Relaxed structures from a DFT study of O on N's site in Si3N4 (P31c)

They can include metastable forms and reference structures, such as a clean host or a free molecule. Learned potentials proposed many of the starting structures, and made any amorphous part.

A periodic cell (N47OSi36, charge +1), relaxed in r2SCAN:
84
Lattice="3.8763 -6.7139 5.6197 -7.7525 0 5.6197 -3.8763 -6.7139 -5.6197" pbc="T T T"
O -3.873 -6.716 -3.977
N -2.692 -8.843 -2.596
N -6.309 -6.675 -2.596
N -2.623 -4.625 -2.596
N -1.694 -11.111 -1.286
N -5.043 -9.332 -1.278
N -8.772 -6.405 -1.285
N -1.025 -6.417 -1.278
N -5.557 -4.394 -1.278
N -1.157 -2.627 -1.285
Si -3.574 -8.419 -1.155
N -3.875 -6.714 -1.205
Si -5.502 -6.123 -1.154
Si -2.549 -5.6 -1.155
Si -1.355 -9.99 -0.01
Si -6.186 -9.605 0.003
Si -7.971 -7.259 -0.009
Si -0.215 -7.27 0.003
Si -5.222 -3.268 0.003
Si -2.298 -2.895 -0.01
N -2.629 -8.832 0.218
N -6.331 -6.734 0.219
N -2.664 -4.577 0.219
N -1.17 -10.842 1.524
N -5.566 -9.028 1.53
N -8.803 -6.993 1.525
N -1.026 -7.022 1.53
N -5.033 -4.093 1.531
N -1.653 -2.308 1.524
Si 0.328 -11.664 1.641
Si -10.265 -7.877 1.641
Si -2.557 -7.835 1.644
Si -5.504 -7.296 1.644
N -3.874 -6.714 1.631
Si -3.564 -5.012 1.644
Si -1.689 -0.6 1.641
N -3.874 -11.186 2.49
N -7.748 -4.479 2.491
N -0.003 -4.478 2.491
Si -4.097 -12.867 2.802
Si -2.309 -10.536 2.817
Si -5.227 -10.152 2.807
Si -7.967 -6.159 2.817
Si -0.221 -6.167 2.807
Si -6.176 -3.824 2.807
Si 1.565 -3.83 2.801
Si -9.092 -3.445 2.802
Si -1.348 -3.448 2.816
N -6.505 -11.314 3.027
N -2.661 -8.85 3.027
N -6.331 -6.697 3.026
N 1.424 -6.694 3.028
N -2.632 -4.596 3.027
N -6.543 -2.136 3.028
N -5.03 -9.34 4.342
N -1.024 -6.402 4.342
N -5.571 -4.401 4.343
Si -6.429 -12.309 4.442
Si 2.248 -6.129 4.442
Si -7.443 -1.704 4.442
Si -3.558 -8.415 4.452
N -3.875 -6.714 4.452
Si -5.506 -6.138 4.452
Si -2.56 -5.59 4.452
N -7.753 -8.962 5.312
N 0.011 -8.949 5.312
N -3.882 -2.232 5.312
Si -6.175 -9.601 5.614
Si -0.224 -7.263 5.614
Si -5.225 -3.279 5.615
N -6.543 -11.304 5.837
N -2.622 -8.822 5.837
N -6.326 -6.745 5.837
N 1.434 -6.731 5.838
N -2.675 -4.577 5.837
N -6.515 -2.108 5.838
N -5.568 -9.035 7.152
N -1.018 -7.021 7.152
N -5.037 -4.088 7.152
Si -2.555 -7.834 7.262
Si -5.504 -7.298 7.263
N -3.875 -6.715 7.281
Si -3.565 -5.011 7.262
N -3.875 -6.714 10.123

A periodic cell (N47OSi36, charge -1), relaxed in r2SCAN:
84
Lattice="3.8763 -6.7139 5.6197 -7.7525 0 5.6197 -3.8763 -6.7139 -5.6197" pbc="T T T"
Si -2.876 -7.84 -3.966
O -3.605 -6.308 -3.983
N -6.264 -6.74 -2.632
N -2.585 -8.848 -2.545
N -2.612 -4.454 -2.531
N -5.038 -9.365 -1.292
N -8.742 -6.399 -1.284
N -1.025 -6.374 -1.285
N -5.579 -4.423 -1.284
N -1.687 -11.117 -1.247
Si -3.566 -8.434 -1.193
N -3.872 -6.731 -1.232
Si -5.51 -6.167 -1.198
Si -2.569 -5.594 -1.209
N -1.153 -2.591 -1.232
Si -1.339 -9.936 -0.025
Si -6.179 -9.611 -0.009
Si -8.006 -7.273 0.039
Si -0.221 -7.219 -0.005
Si -5.245 -3.291 -0.01
Si -2.383 -2.957 -0.026
N -2.636 -8.809 0.212
N -6.332 -6.75 0.211
N -2.716 -4.643 0.188
N -1.108 -10.688 1.532
N -5.546 -9.039 1.516
N -8.845 -7.04 1.537
N -1.013 -7.012 1.543
N -5.033 -4.09 1.537
Si 0.427 -11.444 1.643
Si -2.553 -7.83 1.638
Si -5.511 -7.303 1.633
N -3.885 -6.731 1.638
Si -3.568 -5.028 1.643
N -2.088 -2.529 1.594
Si -1.49 -0.881 1.681
N -3.841 -11.208 2.476
N -7.744 -4.472 2.503
N 0.007 -4.466 2.5
Si -4.026 -12.918 2.794
Si -2.279 -10.531 2.802
Si -5.193 -10.163 2.787
Si -8 -6.185 2.773
Si -0.201 -6.157 2.83
Si -6.175 -3.826 2.819
Si 1.587 -3.811 2.828
Si -1.41 -3.509 2.812
Si -9.043 -3.38 2.841
N -6.48 -11.304 3.026
N -2.652 -8.845 3.026
N -6.332 -6.691 3.018
N 1.454 -6.667 3.044
N -2.624 -4.71 3.046
N -6.565 -2.137 3.032
N -5.015 -9.296 4.297
N -5.551 -4.395 4.349
Si -3.544 -8.412 4.445
N -0.979 -6.41 4.379
Si -5.498 -6.128 4.44
Si -6.385 -12.273 4.467
N -3.87 -6.725 4.478
Si 2.277 -6.143 4.505
Si -2.533 -5.633 4.487
Si -7.432 -1.686 4.48
N -0.042 -8.98 5.21
N -7.74 -8.897 5.277
N -3.872 -2.246 5.316
Si -6.147 -9.509 5.578
Si -0.153 -7.306 5.633
Si -5.225 -3.266 5.644
N -6.47 -11.175 5.799
N -2.646 -8.843 5.845
N -6.317 -6.715 5.838
N -2.654 -4.588 5.845
N -6.504 -2.125 5.834
N 1.513 -6.845 5.867
N -5.54 -8.987 7.149
N -0.992 -7.06 7.153
N -5.026 -4.106 7.167
Si -2.541 -7.841 7.265
Si -5.487 -7.257 7.272
N -3.849 -6.704 7.282
Si -3.545 -5.004 7.274
N -3.828 -6.686 10.122

A periodic cell (N47OSi36, charge -3), relaxed in r2SCAN:
84
Lattice="3.8763 -6.7139 5.6197 -7.7525 0 5.6197 -3.8763 -6.7139 -5.6197" pbc="T T T"
Si -5.128 -7.128 -3.997
O -2.433 -6.237 -3.21
N -2.631 -8.889 -2.553
N -6.3 -6.719 -2.622
N -2.904 -4.195 -2.423
N -1.672 -11.107 -1.268
N -5.015 -9.393 -1.28
N -8.755 -6.428 -1.27
Si -2.612 -5.566 -1.333
N -5.639 -4.384 -1.275
Si -3.587 -8.408 -1.204
N -3.928 -6.717 -1.21
N -1.03 -6.362 -1.246
Si -5.529 -6.129 -1.213
N -1.169 -2.591 -1.244
Si -7.921 -7.392 -0.064
Si -1.375 -9.92 -0.006
Si -6.166 -9.656 -0.029
Si -0.243 -7.221 0.001
Si -5.245 -3.275 -0.003
Si -2.322 -2.919 0.037
N -2.669 -8.774 0.195
N -6.314 -6.789 0.161
N -2.717 -4.622 0.195
N -5.606 -9.056 1.528
N -8.557 -7.419 1.484
N -5.098 -4.123 1.525
N -1.193 -10.539 1.555
Si -2.591 -7.827 1.637
Si -5.563 -7.304 1.629
N -1.033 -7.039 1.564
N -3.923 -6.725 1.647
Si -3.592 -5.029 1.618
N -1.752 -2.356 1.55
Si -10.365 -7.817 1.677
Si 0.172 -11.738 1.78
N -3.895 -11.197 2.499
N -7.901 -4.509 2.465
N 0.004 -4.502 2.505
Si -8.16 -6.252 2.72
Si -4.048 -12.908 2.804
Si -2.336 -10.485 2.8
Si -5.248 -10.17 2.819
Si -0.216 -6.178 2.835
Si -6.297 -3.889 2.782
Si 1.577 -3.83 2.812
Si -1.373 -3.455 2.775
Si -9.216 -3.383 2.846
N -2.756 -8.818 3.038
N -6.39 -6.668 2.994
N 1.443 -6.683 3.037
N -2.637 -4.658 3.022
N -6.595 -2.175 3.013
N -6.517 -11.333 3.056
N -5.624 -4.426 4.312
N -5.073 -9.354 4.36
N -1.01 -6.426 4.376
Si -5.563 -6.143 4.415
Si -6.414 -12.311 4.512
Si -3.615 -8.418 4.474
N -3.917 -6.719 4.473
Si 2.269 -6.125 4.48
Si -2.562 -5.63 4.455
Si -7.437 -1.734 4.488
N -3.84 -2.35 5.136
N -0.02 -8.954 5.341
N -7.766 -8.904 5.266
Si -6.235 -9.616 5.646
Si -5.222 -3.305 5.582
Si -0.16 -7.274 5.669
N -2.656 -8.827 5.84
N -6.343 -6.708 5.843
N 1.475 -6.735 5.849
N -6.481 -2.178 5.814
N -6.605 -11.291 5.879
N -2.642 -4.629 5.854
N -5.575 -8.99 7.136
N -5.02 -4.112 7.138
N -1.031 -7.032 7.17
Si -2.561 -7.854 7.275
Si -5.511 -7.276 7.254
N -3.873 -6.721 7.289
Si -3.555 -5.026 7.278
N -3.849 -6.728 10.14

A periodic cell (N47OSi36, charge -2, atomic moments summing to 0.4 μB), relaxed in r2SCAN:
84
Lattice="3.8763 -6.7139 5.6197 -7.7525 0 5.6197 -3.8763 -6.7139 -5.6197" pbc="T T T"
O -2.488 -6.296 -3.604
N -2.635 -8.884 -2.574
N -6.348 -6.712 -2.593
N -2.848 -4.326 -2.451
N -1.692 -11.109 -1.269
N -5.006 -9.369 -1.281
N -1.059 -6.369 -1.289
N -5.625 -4.386 -1.272
Si -3.569 -8.396 -1.208
N -3.89 -6.696 -1.248
N -8.773 -6.423 -1.221
Si -5.514 -6.124 -1.215
Si -2.602 -5.528 -1.218
N -1.171 -2.614 -1.239
Si -1.369 -9.942 -0.001
Si -6.153 -9.648 -0.021
Si -7.882 -7.381 -0.038
Si -0.258 -7.219 -0.012
Si -5.26 -3.275 0.004
Si -2.339 -2.893 0.035
N -2.66 -8.781 0.196
N -6.277 -6.775 0.169
N -2.702 -4.593 0.242
N -1.196 -10.638 1.549
N -5.584 -9.053 1.53
N -1.044 -7.018 1.546
N -5.092 -4.108 1.538
Si -2.586 -7.829 1.638
N -8.393 -7.499 1.575
Si -5.537 -7.307 1.638
N -3.904 -6.716 1.644
N -1.772 -2.333 1.557
Si -1.433 -0.477 1.634
Si 0.21 -11.798 1.726
Si -10.153 -7.879 1.669
Si -3.599 -5.016 1.651
N -3.903 -11.197 2.519
N -7.872 -4.518 2.461
N -0.012 -4.489 2.496
Si -8.042 -6.254 2.745
Si -4.094 -12.897 2.835
Si -2.336 -10.503 2.804
Si -5.254 -10.167 2.825
Si -0.233 -6.169 2.827
Si -6.282 -3.871 2.794
Si 1.567 -3.843 2.811
Si -9.204 -3.415 2.838
Si -1.377 -3.441 2.789
N -6.519 -11.34 3.05
N -2.737 -8.826 3.036
N -6.33 -6.652 3.018
N 1.421 -6.679 3.036
N -2.646 -4.629 3.039
N -6.607 -2.166 3.026
N -5.627 -4.406 4.332
N -5.079 -9.337 4.358
N -1.035 -6.423 4.362
Si -5.538 -6.126 4.446
Si -6.438 -12.304 4.511
Si -3.611 -8.415 4.468
N -3.907 -6.712 4.48
Si 2.236 -6.128 4.484
Si -2.568 -5.616 4.461
Si -7.454 -1.716 4.489
N -3.826 -2.334 5.139
N -0.038 -8.954 5.333
N -7.784 -8.896 5.268
Si -6.248 -9.597 5.634
Si -5.203 -3.288 5.583
Si -0.215 -7.27 5.66
N -6.657 -11.253 5.839
N -2.668 -8.828 5.846
N -6.357 -6.707 5.843
N 1.409 -6.733 5.839
N -6.455 -2.114 5.821
N -2.647 -4.617 5.858
N -5.598 -9.003 7.149
N -5.028 -4.099 7.138
N -1.056 -7.029 7.181
Si -2.585 -7.85 7.28
Si -5.531 -7.282 7.262
N -3.896 -6.719 7.291
Si -3.562 -5.025 7.277
N -3.879 -6.723 10.15

A periodic cell (N47OSi36, atomic moments summing to 0.6 μB), relaxed in r2SCAN:
84
Lattice="3.8763 -6.7139 5.6197 -7.7525 0 5.6197 -3.8763 -6.7139 -5.6197" pbc="T T T"
O -4.248 -6.436 -3.983
N -2.602 -8.902 -2.563
N -6.406 -6.737 -2.555
N -2.634 -4.603 -2.611
N -1.676 -11.135 -1.263
N -5.009 -9.348 -1.29
N -1 -6.396 -1.291
N -5.563 -4.407 -1.299
N -1.146 -2.64 -1.277
Si -3.543 -8.422 -1.196
N -3.862 -6.722 -1.245
N -8.788 -6.415 -1.243
Si -5.493 -6.142 -1.199
Si -2.543 -5.604 -1.199
Si -1.358 -9.954 -0.024
Si -6.147 -9.626 -0.007
Si -7.895 -7.298 -0.031
Si -0.206 -7.259 -0.012
Si -5.231 -3.291 -0.007
Si -2.303 -2.895 -0.014
N -2.635 -8.806 0.203
N -6.266 -6.749 0.194
N -2.661 -4.587 0.197
N -1.171 -10.668 1.546
N -5.556 -9.04 1.533
N -8.548 -7.142 1.55
N -1.013 -7.031 1.523
N -5.027 -4.098 1.527
N -1.673 -2.285 1.518
Si -2.549 -7.835 1.635
Si -5.48 -7.302 1.637
N -3.855 -6.711 1.628
Si -3.552 -5.013 1.627
Si -1.775 -0.556 1.64
Si 0.245 -11.631 1.655
Si -10.108 -7.878 1.685
N -3.883 -11.193 2.504
N -7.734 -4.488 2.491
N 0.009 -4.486 2.482
Si -4.143 -12.874 2.83
Si -2.326 -10.506 2.811
Si -5.234 -10.161 2.82
Si -7.905 -6.18 2.81
Si -0.216 -6.172 2.8
Si 1.595 -3.865 2.809
Si -6.163 -3.831 2.813
Si -9.087 -3.455 2.802
Si -1.335 -3.438 2.794
N -6.497 -11.344 3.045
N -2.69 -8.831 3.032
N -6.269 -6.687 3.035
N 1.428 -6.699 3.03
N -2.621 -4.593 3.013
N -6.54 -2.148 3.04
N -1.043 -6.423 4.317
N -5.54 -4.408 4.339
N -5.036 -9.344 4.353
Si -2.554 -5.589 4.439
Si -6.447 -12.327 4.489
Si -3.569 -8.414 4.46
N -3.861 -6.713 4.471
Si 2.237 -6.152 4.468
Si -5.481 -6.134 4.464
Si -7.418 -1.725 4.486
N -0.008 -8.966 5.303
N -7.745 -8.941 5.273
N -3.831 -2.269 5.256
Si -6.188 -9.608 5.619
Si -0.271 -7.281 5.603
Si -5.186 -3.287 5.613
N -2.63 -8.839 5.838
N -6.316 -6.738 5.842
N 1.349 -6.733 5.819
N -2.638 -4.598 5.842
N -6.455 -2.133 5.846
N -6.577 -11.295 5.856
N -5.005 -4.112 7.149
N -5.567 -9.038 7.152
N -1.049 -7.025 7.154
Si -2.566 -7.857 7.273
Si -5.503 -7.302 7.268
N -3.873 -6.731 7.285
Si -3.541 -5.033 7.266
N -3.885 -6.742 10.138

A periodic cell (N47OSi36, charge -5), relaxed in r2SCAN:
84
Lattice="3.8763 -6.7139 5.6197 -7.7525 0 5.6197 -3.8763 -6.7139 -5.6197" pbc="T T T"
Si -5.131 -7.152 -3.983
O -2.313 -6.232 -3.07
N -2.653 -8.838 -2.656
N -6.33 -6.697 -2.629
N -2.933 -4.161 -2.417
Si -2.592 -5.582 -1.378
N -1.706 -11.085 -1.293
N -5.009 -9.391 -1.309
Si -3.576 -8.391 -1.286
N -5.641 -4.369 -1.285
N -1.194 -2.629 -1.261
N -3.927 -6.704 -1.227
N -8.735 -6.465 -1.182
N -0.975 -6.316 -1.185
Si -5.526 -6.12 -1.236
Si -1.388 -9.904 -0.04
Si -6.137 -9.67 -0.03
Si -7.854 -7.423 -0.023
Si -0.221 -7.213 0.023
Si -5.249 -3.263 -0.013
Si -2.346 -2.941 0.015
N -2.669 -8.742 0.145
N -6.265 -6.782 0.155
N -2.735 -4.635 0.169
N -1.238 -10.507 1.536
N -5.542 -9.043 1.499
Si -10.341 -7.628 1.478
N -8.435 -7.485 1.541
N -5.096 -4.12 1.511
N -1.815 -2.386 1.534
Si -2.589 -7.828 1.612
Si -5.542 -7.309 1.626
N -1.026 -7.043 1.575
N -3.906 -6.717 1.638
Si -3.587 -5.025 1.6
Si 0.138 -11.668 1.797
N -3.92 -11.187 2.531
N -7.903 -4.523 2.458
N 0 -4.5 2.487
Si -8.17 -6.279 2.743
Si -2.37 -10.48 2.792
Si -5.326 -10.196 2.822
Si -0.212 -6.171 2.838
Si -6.303 -3.9 2.765
Si 1.573 -3.776 2.763
Si -1.376 -3.458 2.752
Si -9.231 -3.393 2.82
Si -4.111 -12.881 2.876
N -6.568 -11.259 3.014
N -2.747 -8.804 3.027
N -6.36 -6.661 2.992
N 1.433 -6.687 3.029
N -2.632 -4.667 3.005
N -6.622 -2.194 2.985
N -5.074 -9.325 4.344
N -5.6 -4.431 4.282
N -1.005 -6.42 4.38
Si -5.548 -6.141 4.408
Si -2.559 -5.626 4.445
Si -3.618 -8.41 4.457
N -3.906 -6.714 4.457
Si 2.273 -6.113 4.46
Si -7.478 -1.77 4.465
N -3.818 -2.371 5.144
Si -6.395 -12.798 5.277
N -7.767 -8.89 5.269
N -0.031 -8.935 5.336
Si -6.231 -9.614 5.61
Si -5.227 -3.313 5.569
Si -0.154 -7.252 5.692
N -2.655 -8.814 5.828
N -6.322 -6.707 5.841
N -2.641 -4.633 5.824
N -6.513 -2.244 5.772
N 1.475 -6.709 5.855
N -6.618 -11.232 5.96
N -5.574 -8.981 7.122
N -5.049 -4.139 7.098
N -1.033 -7.033 7.197
Si -2.575 -7.838 7.276
Si -5.495 -7.267 7.253
N -3.872 -6.71 7.256
Si -3.534 -4.995 7.304
N -3.909 -6.783 10.071

A periodic cell (N47OSi36, charge -4, atomic moments summing to 0.5 μB), relaxed in r2SCAN:
84
Lattice="3.8763 -6.7139 5.6197 -7.7525 0 5.6197 -3.8763 -6.7139 -5.6197" pbc="T T T"
O -2.368 -6.202 -3.116
N -2.694 -8.802 -2.695
N -6.356 -6.687 -2.612
N -2.918 -4.159 -2.384
N -1.718 -11.076 -1.31
N -5 -9.375 -1.3
Si -3.561 -8.382 -1.269
Si -2.584 -5.571 -1.336
N -5.639 -4.377 -1.282
N -1.184 -2.627 -1.253
N -3.918 -6.695 -1.211
N -8.728 -6.472 -1.189
N -0.989 -6.345 -1.209
Si -5.521 -6.12 -1.221
Si -1.376 -9.946 -0.024
Si -6.135 -9.666 -0.023
Si -7.841 -7.419 -0.029
Si -0.224 -7.232 0.014
Si -5.255 -3.265 -0.012
Si -2.345 -2.92 0.006
N -2.649 -8.767 0.154
N -6.259 -6.786 0.163
N -2.708 -4.614 0.198
N -1.235 -10.64 1.533
N -5.553 -9.046 1.511
Si -10.231 -7.621 1.455
N -5.095 -4.121 1.51
N -1.774 -2.331 1.533
Si -2.584 -7.831 1.612
N -8.413 -7.46 1.552
Si -5.53 -7.312 1.633
N -1.03 -7.038 1.559
N -3.897 -6.718 1.642
Si -3.589 -5.023 1.611
Si -1.434 -0.48 1.625
Si 0.225 -11.699 1.833
N -3.925 -11.188 2.528
N -7.895 -4.516 2.465
N -0.007 -4.484 2.471
Si 1.563 -3.759 2.748
Si -2.369 -10.502 2.794
Si -5.326 -10.2 2.833
Si -8.118 -6.259 2.756
Si -0.223 -6.16 2.821
Si -6.291 -3.892 2.77
Si -9.216 -3.386 2.827
Si -1.367 -3.44 2.767
Si -4.142 -12.873 2.863
N -6.558 -11.289 3.033
N -2.729 -8.819 3.019
N -6.348 -6.654 2.996
N 1.417 -6.686 3.017
N -2.639 -4.633 3.008
N -6.618 -2.189 2.985
N -5.598 -4.427 4.289
N -5.074 -9.336 4.354
Si -3.613 -8.418 4.449
N -3.902 -6.717 4.449
N -1.022 -6.412 4.359
Si -5.539 -6.139 4.417
Si 2.256 -6.108 4.437
Si -2.569 -5.612 4.443
Si -7.471 -1.766 4.459
N -3.815 -2.364 5.147
Si -6.387 -12.795 5.219
N -7.767 -8.917 5.287
N -0.034 -8.935 5.342
Si -6.229 -9.633 5.623
Si -5.22 -3.309 5.568
Si -0.196 -7.248 5.669
N -2.659 -8.817 5.825
N -6.331 -6.714 5.834
N 1.428 -6.691 5.828
N -2.64 -4.628 5.833
N -6.504 -2.224 5.78
N -6.615 -11.265 5.972
N -5.572 -8.989 7.126
N -5.042 -4.119 7.104
Si -5.504 -7.272 7.247
N -1.053 -7.026 7.183
Si -2.588 -7.839 7.269
N -3.883 -6.711 7.253
Si -3.538 -5.001 7.311
N -3.924 -6.783 10.075

A periodic cell (N47OSi36, charge -1), relaxed in r2SCAN:
84
Lattice="3.8763 -6.7139 5.6197 -7.7525 0 5.6197 -3.8763 -6.7139 -5.6197" pbc="T T T"
N -3.855 -6.731 -3.96
N -6.335 -6.678 -2.6
N -2.618 -4.595 -2.583
N -2.59 -8.832 -2.484
N -1.395 -11.255 -1.43
N -5.07 -9.211 -1.257
N -8.78 -6.396 -1.273
N -1.031 -6.374 -1.262
N -5.568 -4.368 -1.295
N -1.146 -2.624 -1.273
N -3.88 -6.697 -1.161
Si -5.494 -6.125 -1.177
Si -2.579 -5.584 -1.146
Si -3.446 -8.468 -0.903
Si -1.335 -10.22 -0.053
O -2.924 -9.876 -0.084
Si -6.183 -9.566 -0.005
Si -0.275 -7.261 0.022
Si -7.982 -7.244 0.009
Si -5.227 -3.244 -0.022
Si -2.291 -2.876 0.013
N -6.349 -6.692 0.218
N -2.67 -4.551 0.231
N -1.139 -10.875 1.544
N -5.564 -8.989 1.532
Si -2.624 -7.707 1.497
N -8.788 -7.007 1.544
N -1.04 -6.924 1.541
N -5.039 -4.023 1.53
N -1.663 -2.3 1.538
Si -5.528 -7.243 1.645
Si -1.616 -0.566 1.649
Si 0.34 -11.752 1.66
Si -10.301 -7.862 1.71
N -3.946 -6.588 1.73
Si -3.567 -4.931 1.672
N -3.878 -11.177 2.514
N -7.754 -4.465 2.49
N 0.04 -4.435 2.6
Si -4.097 -12.861 2.816
Si -2.307 -10.507 2.776
Si -5.222 -10.133 2.799
Si -7.991 -6.148 2.823
Si -0.216 -6.131 2.834
Si -6.184 -3.813 2.804
Si -9.104 -3.435 2.81
N -2.706 -8.81 2.923
Si 1.635 -3.809 2.852
Si -1.313 -3.372 2.874
N -6.482 -11.317 3.011
N -6.359 -6.682 3.038
N 1.404 -6.747 3.017
N -6.539 -2.131 3.022
N -2.611 -4.537 3.05
N -5.07 -9.298 4.333
N -5.575 -4.391 4.341
Si -6.442 -12.306 4.441
Si -3.567 -8.386 4.395
N -1.03 -6.39 4.357
Si 2.297 -6.219 4.403
N -3.883 -6.685 4.465
Si -5.522 -6.131 4.451
Si -2.559 -5.563 4.453
Si -7.409 -1.734 4.474
N 0.015 -8.929 5.306
N -3.892 -2.218 5.32
N -7.865 -8.97 5.359
Si -6.231 -9.585 5.612
Si -0.208 -7.241 5.621
Si -5.223 -3.272 5.628
N -6.56 -11.287 5.828
N -2.633 -8.797 5.796
N -6.35 -6.77 5.82
N 1.448 -6.729 5.821
N -2.67 -4.552 5.839
N -6.512 -2.14 5.882
N -5.578 -9.036 7.142
N -5.032 -4.097 7.139
Si -2.562 -7.827 7.247
Si -5.518 -7.303 7.244
N -1.025 -7.01 7.154
N -3.887 -6.709 7.266
Si -3.561 -5.004 7.262
N -3.832 -6.77 10.082

A periodic cell (N95OSi72, charge +1), relaxed in r2SCAN:
168
Lattice="0 13.4278 0 11.6288 6.7139 0 -3.8763 6.7139 -11.2395" pbc="T T T"
Si 1.568 17.244 -11.229
N -2.707 8.865 -11.037
N 1.243 11.311 -11.026
N -2.444 13.411 -11.026
N 5.297 13.405 -11.02
N 1.213 15.56 -11.02
N -2.626 18.03 -11.023
O 5.143 18.034 -11.034
N 1.425 20.114 -11.021
N 5.087 22.278 -11.022
N 2.715 9.328 -9.71
N -1.7 11.113 -9.711
N 2.847 13.116 -9.708
N -1.159 16.046 -9.708
N 6.578 16.063 -9.708
N 2.211 17.824 -9.711
N -1.03 19.838 -9.708
N 6.725 19.823 -9.726
N 6.062 24.54 -9.706
Si 1.314 12.302 -9.599
Si -1.628 12.847 -9.596
Si 6.121 12.845 -9.596
N -0.002 13.425 -9.596
N 7.75 13.431 -9.594
Si 0.312 15.125 -9.597
Si 8.064 15.127 -9.594
Si -2.561 19.019 -9.597
Si 2.239 19.558 -9.596
N 3.883 20.133 -9.612
Si 4.19 21.853 -9.6
Si 5.204 19.06 -9.541
N -0.003 8.952 -8.745
N 3.871 15.658 -8.747
N 7.752 22.374 -8.749
Si -0.223 7.266 -8.431
Si 1.57 9.603 -8.431
Si -1.354 9.987 -8.43
Si 3.652 13.966 -8.429
Si -2.303 16.318 -8.431
Si 5.437 16.296 -8.417
Si 2.521 16.693 -8.426
Si 7.536 20.693 -8.428
Si 6.404 23.413 -8.431
N -2.637 8.828 -8.214
N 1.206 11.289 -8.215
N -2.455 13.447 -8.215
N 5.301 13.452 -8.213
N 1.244 15.54 -8.212
N -2.671 18.004 -8.212
N 5.069 17.993 -8.234
N 1.424 20.162 -8.215
N 5.125 22.248 -8.216
N -1.027 7.02 -6.899
N 2.189 9.027 -6.9
N -1.16 10.807 -6.9
N 6.594 10.802 -6.896
N 2.849 13.731 -6.897
N -1.692 15.74 -6.897
N 6.064 15.737 -6.896
N 2.714 17.517 -6.899
N 6.721 20.435 -6.907
Si 2.245 7.295 -6.788
Si 0.314 11.725 -6.789
Si 8.066 11.721 -6.785
N -0.001 13.426 -6.786
N 7.754 13.424 -6.779
Si -1.629 14.005 -6.788
Si 6.123 13.999 -6.784
Si 1.316 14.546 -6.787
Si 9.07 14.548 -6.787
Si 4.178 18.437 -6.783
N 3.876 20.138 -6.796
Si 5.194 21.262 -6.786
N 3.879 11.188 -5.93
N -0.001 17.902 -5.935
N 7.754 17.9 -5.935
Si -0.217 6.162 -5.626
Si 2.526 10.154 -5.621
Si 5.449 10.534 -5.619
Si 3.656 12.875 -5.618
Si -1.351 16.866 -5.622
Si 6.405 16.867 -5.62
Si 1.569 17.248 -5.62
Si 9.327 17.248 -5.622
Si 7.533 19.586 -5.622
N 1.425 6.69 -5.405
N 5.088 8.845 -5.402
N 1.247 11.314 -5.405
N 8.996 11.309 -5.393
N 5.302 13.401 -5.398
N 1.207 15.561 -5.403
N 8.959 15.56 -5.402
N 5.124 18.027 -5.412
N 9.173 20.119 -5.404
N -1.158 2.618 -4.086
N -1.022 6.409 -4.091
N 2.718 9.332 -4.089
N 6.067 11.111 -4.081
N 2.852 13.121 -4.085
N 6.592 16.044 -4.09
N 2.19 17.824 -4.091
N 9.938 17.827 -4.089
N 6.726 19.835 -4.091
Si 2.248 6.13 -3.981
N 3.877 6.712 -3.979
Si 4.189 8.414 -3.978
Si 1.319 12.303 -3.979
Si 9.08 12.312 -3.982
Si 6.124 12.847 -3.975
N 0.002 13.425 -3.977
N 7.757 13.424 -3.961
Si 0.316 15.124 -3.98
Si 8.066 15.13 -3.978
Si 5.194 19.018 -3.982
Si 10.001 19.561 -3.983
N 0.001 8.954 -3.121
N 7.754 8.952 -3.126
N 3.877 15.663 -3.116
Si -0.214 7.268 -2.82
Si 7.532 7.259 -2.814
Si 1.575 9.607 -2.813
Si 9.324 9.594 -2.822
Si 6.401 9.976 -2.816
Si 3.656 13.976 -2.808
Si 5.45 16.317 -2.812
Si 2.526 16.7 -2.812
Si 10.279 16.704 -2.812
N 1.424 6.734 -2.594
N 5.123 8.829 -2.59
N 1.209 11.292 -2.593
N 8.991 11.295 -2.573
N 5.303 13.444 -2.586
N 1.243 15.544 -2.593
N 8.999 15.541 -2.592
N 5.083 18.004 -2.597
N 9.179 20.17 -2.597
N 2.709 4.1 -1.279
N 6.729 7.019 -1.28
N 2.192 9.03 -1.281
N 9.916 9.033 -1.268
N 6.622 10.786 -1.257
N 2.848 13.739 -1.272
N 10.599 13.734 -1.282
N 6.071 15.738 -1.28
N 10.469 17.524 -1.278
Si 4.19 5.013 -1.172
N 3.881 6.715 -1.167
Si 2.256 7.299 -1.178
Si 9.994 7.278 -1.166
Si 5.198 7.833 -1.167
Si 0.316 11.724 -1.169
Si 8.042 11.74 -1.222
N -0.003 13.428 -1.166
Si 6.117 14.009 -1.163
Si 1.313 14.548 -1.175
Si 9.076 14.563 -1.169
N 7.764 13.418 -1.142
N -0.018 4.498 -0.322
N 3.882 11.189 -0.31
N 7.751 17.902 -0.31
Si 1.571 3.832 -0.005
Si 7.529 6.161 0
Si 10.348 10.109 -0.014
Si 2.525 10.153 -0.001
Si 3.652 12.877 0.001
Si 11.431 12.907 -0.016
Si 6.4 16.868 -0.002
Si 9.326 17.256 -0.001
